Relaxed structures: Ga2Al11GeB2N16

A second Ge atom was put on Al sites at different distances from the first, in Ge-doped GaAl6BN8. All runs used one cell of 32 atoms, in which the atoms and the lattice relaxed.

Ga2Al11GeB2N16 (Fmm2), relaxed in r2SCAN:
{"group": "Fmm2", "cell": {"a": 12.159, "b": 12.359, "c": 8.521}, "sites": [["Al", "4a", 0, 0, 0.2479], ["Al", "8b", 0.25, 0.25, 0.2521], ["Al", "16e", 0.1195, 0.1307, 0.4999], ["Al", "16e", 0.1209, 0.1297, 0.9989], ["B", "8c", 0, 0.2454, 0.2491], ["Ga", "8d", 0.2487, 0, 0.2522], ["Ge", "4a", 0, 0, 0.7617], ["N", "8c", 0, 0.1346, 0.3592], ["N", "8c", 0, 0.1518, 0.8608], ["N", "8d", 0.119, 0, 0.6176], ["N", "8d", 0.1206, 0, 0.1147], ["N", "16e", 0.1132, 0.2489, 0.1384], ["N", "16e", 0.2492, 0.1294, 0.3826]]}

Ga2Al11GeB2N16 (Fmm2), relaxed in PBEsol:
{"group": "Fmm2", "cell": {"a": 12.181, "b": 12.32, "c": 8.537}, "sites": [["Al", "4a", 0, 0, 0.2495], ["Al", "8b", 0.25, 0.25, 0.2513], ["Al", "16e", 0.1195, 0.131, 0.4993], ["Al", "16e", 0.121, 0.1296, 0.0001], ["B", "8c", 0, 0.2465, 0.2479], ["Ga", "8d", 0.2488, 0, 0.2523], ["Ge", "4a", 0, 0, 0.7588], ["N", "8c", 0, 0.1372, 0.3583], ["N", "8c", 0, 0.1471, 0.8597], ["N", "8d", 0.119, 0, 0.6172], ["N", "8d", 0.1206, 0, 0.1158], ["N", "16e", 0.1118, 0.2493, 0.1394], ["N", "16e", 0.2495, 0.1295, 0.3829]]}

GaAl5GeBN8 (P1), close pair, relaxed in r2SCAN:
32
Lattice="6.2212 0.022 4.251 -0.0033 6.106 4.287 -6.2297 0.0204 4.2625" pbc="T T T"
N 1.085 0.09 0.946
Al 1.462 1.505 2.12
Al -1.508 1.454 2.179
N -3.109 1.4 3.234
N 0.025 1.428 3.329
Al 3.094 0.024 4.244
B 0.103 0.122 4.29
B 6.093 0.07 4.269
Ga -3.127 3.022 4.347
Al -0.014 3.083 4.278
N 4.726 0.047 5.181
N -1.134 0.059 5.178
N 1.457 0.071 5.194
N 4.704 3.048 5.389
N -1.491 3.073 5.392
N 1.516 3.054 5.393
Ge 1.579 4.701 6.309
Al -1.476 1.495 6.368
Al -1.482 4.655 6.372
Al 1.503 1.472 6.464
N -3.123 1.471 7.317
N -3.105 4.617 7.31
N 3.096 4.612 7.457
N 0.054 4.729 7.533
N -0.037 1.435 7.578
N 6.172 4.755 7.571
Ga -3.1 3.055 8.497
Al -0.015 3.089 8.546
Ge -3.049 5.924 8.723
N 1.469 3.117 9.657
Al -1.554 4.685 10.612
Al 1.457 4.695 10.657

GaAl5GeBN8 (P1), close pair, relaxed in PBEsol:
32
Lattice="6.24 0.0211 4.2447 0.0022 6.1002 4.2714 -6.249 0.0078 4.2569" pbc="T T T"
N 1.093 0.075 0.927
Al 1.474 1.496 2.11
Al -1.507 1.45 2.174
N -3.116 1.401 3.221
N 0.032 1.412 3.32
Al 3.106 0.022 4.245
B 0.111 0.09 4.265
B 6.106 0.052 4.25
Ga -3.132 3.019 4.339
Al -0.012 3.073 4.263
N -1.125 0.043 5.157
N 4.752 0.04 5.166
N 1.459 0.06 5.177
N 4.718 3.046 5.377
N -1.493 3.065 5.385
N 1.521 3.05 5.383
Ge 1.574 4.693 6.306
Al -1.478 1.476 6.353
Al -1.489 4.652 6.367
Al 1.506 1.462 6.451
N -3.129 1.46 7.307
N -3.116 4.611 7.305
N 3.107 4.604 7.432
N 0.059 4.741 7.534
N -0.037 1.412 7.57
N 6.188 4.762 7.561
Ga -3.108 3.042 8.484
Al -0.015 3.072 8.531
Ge -3.059 5.935 8.713
N 1.477 3.103 9.639
Al -1.555 4.674 10.587
Al 1.463 4.687 10.641

GaAl5GeBN8 (Fmm2), far pair, relaxed in r2SCAN:
{"group": "Fmm2", "cell": {"a": 12.127, "b": 12.527, "c": 8.522}, "sites": [["Al", "8b", 0.25, 0.25, 0.2524], ["Al", "16e", 0.1188, 0.1312, 0.9932], ["Al", "16e", 0.1204, 0.1299, 0.504], ["B", "8c", 0, 0.244, 0.2469], ["Ga", "8d", 0.2492, 0, 0.7539], ["Ge", "4a", 0, 0, 0.2485], ["Ge", "4a", 0, 0, 0.7738], ["N", "8c", 0, 0.1292, 0.3599], ["N", "8c", 0, 0.1652, 0.8601], ["N", "8d", 0.1194, 0, 0.6181], ["N", "8d", 0.1205, 0, 0.1148], ["N", "16e", 0.114, 0.2473, 0.137], ["N", "16e", 0.2488, 0.129, 0.3821]]}

GaAl5GeBN8 (Fmm2), far pair, relaxed in PBEsol:
{"group": "Fmm2", "cell": {"a": 12.141, "b": 12.531, "c": 8.519}, "sites": [["Al", "8b", 0.25, 0.25, 0.2521], ["Al", "16e", 0.1187, 0.1309, 0.9933], ["Al", "16e", 0.1202, 0.1303, 0.5043], ["B", "8c", 0, 0.2429, 0.2466], ["Ga", "8d", 0.2492, 0, 0.754], ["Ge", "4a", 0, 0, 0.2493], ["Ge", "4a", 0, 0, 0.7746], ["N", "8c", 0, 0.131, 0.3587], ["N", "8c", 0, 0.1644, 0.8586], ["N", "8d", 0.1191, 0, 0.618], ["N", "8d", 0.1206, 0, 0.115], ["N", "16e", 0.1131, 0.2469, 0.1377], ["N", "16e", 0.2487, 0.129, 0.3822]]}
